Relaxed structures: Mn2RuSi

Films of Mn2RuSi with (110) faces were cut to different thicknesses. Each has the bulk's composition, and bare surfaces. The in-plane lattice was held at the bulk's, and all atoms relaxed.

The (110) surface of Mn2RuSi (F-43m), 4.0 Å film, spin-polarized, relaxed in PBEsol (Quantum ESPRESSO) (doubtful):
8
Lattice="5.7184 0 0 0 4.0435 0 0 0 15.0213" pbc="T T F"
Si 1.36 0 6.422
Mn 4.389 0 6.352
Mn 2.773 2.022 6.405
Ru 0.055 2.022 6.703
Ru 2.914 0 8.318
Mn 5.633 0 8.616
Si 4.22 2.022 8.599
Mn 1.53 2.022 8.669

The (110) surface of Mn2RuSi (F-43m), 8.1 Å film, spin-polarized, relaxed in PBEsol (Quantum ESPRESSO) (doubtful):
16
Lattice="5.7184 0 0 0 4.0435 0 0 0 19.0638" pbc="T T F"
Mn 4.331 0 6.406
Si 1.421 0 6.471
Mn 2.821 2.022 6.457
Ru 5.689 2.022 6.601
Ru 2.892 0 8.538
Mn 5.702 0 8.495
Mn 1.454 2.022 8.525
Si 4.282 2.022 8.532
Si 1.422 0 10.532
Mn 4.313 0 10.538
Ru 0.033 2.022 10.526
Mn 2.843 2.022 10.568
Ru 2.83 0 12.463
Mn 5.681 0 12.607
Si 4.281 2.022 12.592
Mn 1.471 2.022 12.658
